Monoclinic Sb7Br3 from first principles

This crystal was derived from As7Br3 (C2/m; itself made from Bi2Se3 by substitution) by replacing As by Sb.

Method
PBE+D3(BJ): plane-wave DFT, gave the structure

Computing times, on virtual CPUs of a shared Intel Xeon (Granite Rapids) server
Method | k-points | One run
PBE+D3(BJ) | 9×9×5 | 4.2 min on 2 CPUs
One run is the wall time to compute the 10-atom cell from scratch, at fixed geometry with those k-points, plus any analysis of its bands, orbitals and charges, which differs between methods.

The cell's proportions changed by 39% as it relaxed. A machine-learned potential finds that this structure, once disturbed, distorts and gains at least 84 meV per atom. The density of states is a broadened average over interpolated bands, and can be 20% or more from the value at the Fermi level itself. The formation energy's elemental references include the Br2 molecule.

Structure
The crystal is monoclinic (C2/m). Its primitive cell in POSCAR format:
Sb7Br3
1.0
8.8741 -2.2884 -0.5796
8.8741 2.2884 -0.5796
-1.1773 0 7.4437
Sb Br
7 3
Direct
0 0 0
0.1929 0.1929 0.4165
0.5965 0.5965 0.2095
0.9023 0.9023 0.3075
0.8071 0.8071 0.5835
0.0977 0.0977 0.6925
0.4035 0.4035 0.7905
0.3187 0.3187 0.1281
0.5 0.5 0.5
0.6813 0.6813 0.8719

Properties
Property | PBE+D3(BJ)
Formation energy (eV/atom) | −0.058
Volume per atom (Å³) | 29.92
Density of states at E_F (states/eV per atom) | 0.53

It has no band gap in PBE+D3(BJ), and the states at the Fermi level are mainly Sb p.